Relaxed structures: AlN

One point defect at a time was put into AlN: N vacancy; Al vacancy; N interstitial. The perfect cell has 48 atoms. Its lattice was held, and the atoms relaxed.

A neutral N vacancy in AlN (P63/mmc), 48-atom cell, spin-polarized, relaxed in PBE:
{"group": "R32", "cell": {"a": 11.481, "c": 12.561}, "sites": [["Al", "3b", 0, 0, 0.5], ["Al", "6c", 0, 0, 0.1764], ["Al", "9d", 0, 0.1585, 0], ["Al", "9d", 0, 0.6686, 0], ["Al", "9e", 0, 0.4997, 0.5], ["Al", "18f", 0.0009, 0.1684, 0.3361], ["Al", "18f", 0.0016, 0.5014, 0.8321], ["N", "6c", 0, 0, 0.3355], ["N", "9d", 0, 0.501, 0], ["N", "9e", 0, 0.1675, 0.5], ["N", "9e", 0, 0.6662, 0.5], ["N", "18f", 0.0001, 0.1645, 0.8338], ["N", "18f", 0.0005, 0.4987, 0.3336]]}

A neutral Al vacancy in AlN (P63/mmc), 48-atom cell, relaxed in PBE:
{"group": "R32", "cell": {"a": 11.481, "c": 12.561}, "sites": [["Al", "6c", 0, 0, 0.1656], ["Al", "9d", 0, 0.1669, 0], ["Al", "9d", 0, 0.6675, 0], ["Al", "9e", 0, 0.4982, 0.5], ["Al", "18f", 0.0007, 0.1637, 0.6521], ["Al", "18f", 0.0048, 0.5022, 0.8368], ["N", "3a", 0, 0, 0], ["N", "6c", 0, 0, 0.3293], ["N", "9d", 0, 0.501, 0], ["N", "9e", 0, 0.1826, 0.5], ["N", "9e", 0, 0.6656, 0.5], ["N", "18f", 0.0001, 0.5001, 0.3342], ["N", "18f", 0.0012, 0.1652, 0.8353]]}

A neutral N interstitial in AlN (P63/mmc), 48-atom cell, spin-polarized, relaxed in PBE:
49
Lattice="-3.3143 -5.7406 4.1869 6.6287 0 4.1869 -3.3143 5.7406 4.1869" pbc="T T T"
Al -1.639 -0.987 3.147
N -1.614 0.924 3.124
N 0.017 -1.933 3.183
Al 1.683 -1.01 3.163
N 1.691 0.919 3.162
Al 0.039 1.852 3.169
N -3.269 -3.854 5.199
Al -3.277 -1.918 5.248
Al 0.018 -1.923 5.242
Al 3.324 -1.907 5.215
N -1.632 -0.974 5.244
N 1.668 -0.953 5.242
N 5.003 -0.988 5.249
Al -1.627 0.929 5.245
Al 1.687 0.945 5.245
N -3.249 1.888 5.191
N 0.035 1.879 5.247
N 3.343 1.901 5.246
N 0.037 -3.806 5.303
Al 5.007 0.927 5.255
Al -3.291 3.783 5.255
Al 0.037 3.79 5.276
Al -1.601 -4.864 5.378
N -1.637 4.647 5.355
N -5.136 1.456 6.91
N 1.659 -4.796 7.349
Al 0.022 -3.823 7.348
N -3.232 -2.028 7.335
N 3.278 -1.826 7.344
Al -4.894 -1.194 7.305
Al -1.646 -0.971 7.344
Al 1.647 -0.934 7.321
N -1.634 0.933 7.305
N 1.668 0.964 7.328
Al -3.232 1.925 7.33
Al -0.007 1.92 7.326
Al 3.356 1.887 7.33
N 0.055 3.831 7.338
N 3.333 3.793 7.333
Al 1.697 4.777 7.339
Al 3.161 -3.68 7.383
N 0.021 -1.906 7.368
N -4.593 0.542 7.764
Al 1.64 1.005 9.299
N -0.086 1.957 9.318
Al 0.021 -1.911 9.425
N -1.641 -0.958 9.43
Al -1.657 0.954 9.421
N 1.681 -0.943 9.483
